Relaxed structures: Sb2Te3

The amount of Bi in strained Sb2Te3 was varied, by putting it in place of one Te atom (3-fold site) in cells of 35, 20 and 10 atoms. In each cell the atoms and the lattice normal to the strained plane relaxed.

Sb2Te3 (R-3m), under +3% of biaxial strain in the (0001) plane, relaxed in PBE+D3(BJ) (VASP):
{"group": "R-3m", "cell": {"a": 4.402, "c": 28.895}, "sites": [["Sb", "6c", 0, 0, 0.3992], ["Te", "3a", 0, 0, 0], ["Te", "6c", 0, 0, 0.2099]]}

Sb2Te3 (R-3m), under +3% of biaxial strain in the (0001) plane, relaxed in PBEsol+D3(BJ) (GPAW):
{"group": "R-3m", "cell": {"a": 4.402, "c": 27.644}, "sites": [["Sb", "6c", 0, 0, 0.3999], ["Te", "3a", 0, 0, 0], ["Te", "6c", 0, 0, 0.2082]]}

Sb2Te3 (R-3m), under +3% of biaxial strain in the (0001) plane, relaxed in r2SCAN+D4 (VASP):
{"group": "R-3m", "cell": {"a": 4.402, "c": 30.183}, "sites": [["Sb", "6c", 0, 0, 0.3972], ["Te", "3a", 0, 0, 0], ["Te", "6c", 0, 0, 0.2148]]}

Sb2Te3 (R-3m), under +3% of biaxial strain in the (0001) plane, relaxed in LDA (CP2K):
{"group": "R-3m", "cell": {"a": 4.402, "c": 28.784}, "sites": [["Sb", "6c", 0, 0, 0.3993], ["Te", "3a", 0, 0, 0], ["Te", "6c", 0, 0, 0.2101]]}

Bi substituting for Te (3-fold site) in Sb2Te3 (R-3m), under +3% of biaxial strain in the (0001) plane, 4.76% Bi, relaxed in PBE+D3(BJ) (VASP):
{"group": "R3", "cell": {"a": 11.648, "c": 29.107}, "sites": [["Bi", "3a", 0, 0, 0.0603], ["Sb", "3a", 0, 0, 0.2572], ["Sb", "3a", 0, 0, 0.4599], ["Sb", "9b", 0.0484, 0.2357, 0.1216], ["Sb", "9b", 0.0519, 0.2401, 0.9232], ["Sb", "9b", 0.1403, 0.7106, 0.4594], ["Sb", "9b", 0.1464, 0.7155, 0.2548], ["Te", "3a", 0, 0, 0.6469], ["Te", "3a", 0, 0, 0.8575], ["Te", "9b", 0.0444, 0.2364, 0.3132], ["Te", "9b", 0.0456, 0.2372, 0.7352], ["Te", "9b", 0.0518, 0.2384, 0.5256], ["Te", "9b", 0.1427, 0.7135, 0.0688], ["Te", "9b", 0.1428, 0.7132, 0.8576], ["Te", "9b", 0.1446, 0.7168, 0.6465]]}

Bi substituting for Te (3-fold site) in Sb2Te3 (R-3m), under +3% of biaxial strain in the (0001) plane, 4.76% Bi, relaxed in r2SCAN+D4 (VASP):
{"group": "R3", "cell": {"a": 11.648, "c": 30.209}, "sites": [["Bi", "3a", 0, 0, 0.0608], ["Sb", "3a", 0, 0, 0.2574], ["Sb", "3a", 0, 0, 0.4627], ["Sb", "9b", 0.0463, 0.2332, 0.1207], ["Sb", "9b", 0.0552, 0.2418, 0.9223], ["Sb", "9b", 0.1379, 0.7084, 0.4622], ["Sb", "9b", 0.1442, 0.7113, 0.2527], ["Te", "3a", 0, 0, 0.6423], ["Te", "3a", 0, 0, 0.857], ["Te", "9b", 0.0428, 0.2347, 0.3096], ["Te", "9b", 0.0469, 0.2381, 0.739], ["Te", "9b", 0.0515, 0.2378, 0.526], ["Te", "9b", 0.1417, 0.7141, 0.8578], ["Te", "9b", 0.1444, 0.7148, 0.073], ["Te", "9b", 0.1452, 0.7169, 0.6433]]}

Bi substituting for Te (3-fold site) in Sb2Te3 (R-3m), under +3% of biaxial strain in the (0001) plane, 4.76% Bi, relaxed in LDA (CP2K):
{"group": "R3", "cell": {"a": 11.648, "c": 28.982}, "sites": [["Bi", "3a", 0, 0, 0.0622], ["Sb", "3a", 0, 0, 0.2571], ["Sb", "3a", 0, 0, 0.4597], ["Sb", "9b", 0.0487, 0.2362, 0.1214], ["Sb", "9b", 0.052, 0.2397, 0.9233], ["Sb", "9b", 0.1401, 0.7106, 0.4592], ["Sb", "9b", 0.1461, 0.7148, 0.2549], ["Te", "3a", 0, 0, 0.6469], ["Te", "3a", 0, 0, 0.8572], ["Te", "9b", 0.044, 0.2359, 0.3129], ["Te", "9b", 0.0459, 0.2375, 0.7353], ["Te", "9b", 0.0515, 0.2373, 0.5257], ["Te", "9b", 0.1416, 0.7129, 0.8577], ["Te", "9b", 0.1423, 0.7137, 0.0688], ["Te", "9b", 0.1454, 0.7164, 0.6465]]}

Bi substituting for Te (3-fold site) in Sb2Te3 (R-3m), under +3% of biaxial strain in the (0001) plane, 8.33% Bi, relaxed in PBE+D3(BJ) (VASP):
{"group": "R3m", "cell": {"a": 8.805, "c": 28.807}, "sites": [["Bi", "3a", 0, 0, 0.2963], ["Sb", "3a", 0, 0, 0.0995], ["Sb", "3a", 0, 0, 0.8975], ["Sb", "9b", 0.1667, 0.3333, 0.2349], ["Sb", "9b", 0.1669, 0.3338, 0.4346], ["Te", "3a", 0, 0, 0.4973], ["Te", "3a", 0, 0, 0.7091], ["Te", "9b", 0.0005, 0.5003, 0.4988], ["Te", "9b", 0.0021, 0.501, 0.2899], ["Te", "9b", 0.1673, 0.3346, 0.0419]]}

Bi substituting for Te (3-fold site) in Sb2Te3 (R-3m), under +3% of biaxial strain in the (0001) plane, 8.33% Bi, relaxed in PBEsol+D3(BJ) (GPAW):
{"group": "R3m", "cell": {"a": 8.805, "c": 26.928}, "sites": [["Bi", "3a", 0, 0, 0.2978], ["Sb", "3a", 0, 0, 0.1005], ["Sb", "3a", 0, 0, 0.8998], ["Sb", "9b", 0.0015, 0.5007, 0.9009], ["Sb", "9b", 0.0022, 0.5011, 0.1004], ["Te", "3a", 0, 0, 0.4979], ["Te", "3a", 0, 0, 0.707], ["Te", "9b", 0.0015, 0.5007, 0.2924], ["Te", "9b", 0.1681, 0.3362, 0.0396], ["Te", "9b", 0.1681, 0.3362, 0.8324]]}

Bi substituting for Te (3-fold site) in Sb2Te3 (R-3m), under +3% of biaxial strain in the (0001) plane, 8.33% Bi, relaxed in r2SCAN+D4 (VASP):
{"group": "R3m", "cell": {"a": 8.805, "c": 29.943}, "sites": [["Bi", "3a", 0, 0, 0.2934], ["Sb", "3a", 0, 0, 0.0959], ["Sb", "3a", 0, 0, 0.8921], ["Sb", "9b", 0.1671, 0.3343, 0.2355], ["Sb", "9b", 0.1679, 0.3357, 0.4372], ["Te", "3a", 0, 0, 0.4967], ["Te", "3a", 0, 0, 0.7136], ["Te", "9b", 0.0016, 0.5008, 0.2861], ["Te", "9b", 0.0019, 0.501, 0.4987], ["Te", "9b", 0.1677, 0.3354, 0.0453]]}

Bi substituting for Te (3-fold site) in Sb2Te3 (R-3m), under +3% of biaxial strain in the (0001) plane, 8.33% Bi, relaxed in LDA (CP2K):
{"group": "R3m", "cell": {"a": 8.805, "c": 28.649}, "sites": [["Bi", "3a", 0, 0, 0.2951], ["Sb", "3a", 0, 0, 0.0989], ["Sb", "3a", 0, 0, 0.8975], ["Sb", "9b", 0.0004, 0.5002, 0.9019], ["Sb", "9b", 0.1668, 0.3336, 0.4346], ["Te", "3a", 0, 0, 0.4972], ["Te", "3a", 0, 0, 0.7093], ["Te", "9b", 0.0011, 0.5005, 0.4988], ["Te", "9b", 0.0022, 0.5011, 0.29], ["Te", "9b", 0.1675, 0.335, 0.042]]}

Bi substituting for Te (3-fold site) in Sb2Te3 (R-3m), under +3% of biaxial strain in the (0001) plane, 16.7% Bi, relaxed in PBE+D3(BJ) (VASP):
10
Lattice="2.2012 3.8126 0 -4.4024 0 0 2.2012 -1.2709 18.9524" pbc="T T T"
Sb 0 2.542 1.971
Bi -2.201 1.271 3.6
Te 0 0 5.918
Sb 0 2.542 7.612
Te -2.201 1.271 9.463
Sb 0 0 11.407
Te 0 2.542 13.062
Te 2.201 1.271 15.329
Sb 0 0 17.069
Te 0 2.542 18.807

Bi substituting for Te (3-fold site) in Sb2Te3 (R-3m), under +3% of biaxial strain in the (0001) plane, 16.7% Bi, relaxed in r2SCAN+D4 (VASP):
10
Lattice="2.2012 3.8126 0 -4.4024 0 0 2.2012 -1.2709 19.6509" pbc="T T T"
Sb 0 2.542 2.082
Bi -2.201 1.271 3.68
Te 0 0 6.227
Sb 0 2.542 7.917
Te -2.201 1.271 9.8
Sb 0 0 11.797
Te 0 2.542 13.452
Te 2.201 1.271 15.954
Sb 0 0 17.706
Te 0 2.542 19.466

Bi substituting for Te (3-fold site) in Sb2Te3 (R-3m), under +3% of biaxial strain in the (0001) plane, 16.7% Bi, relaxed in LDA (CP2K):
10
Lattice="2.2012 3.8126 0 -4.4024 0 0 2.2012 -1.2709 18.8563" pbc="T T T"
Sb 0 2.542 1.986
Bi -2.201 1.271 3.566
Te 0 0 5.887
Sb 0 2.542 7.561
Te -2.201 1.271 9.409
Sb 0 0 11.348
Te 0 2.542 12.991
Te 2.201 1.271 15.261
Sb 0 0 16.988
Te 0 2.542 18.713
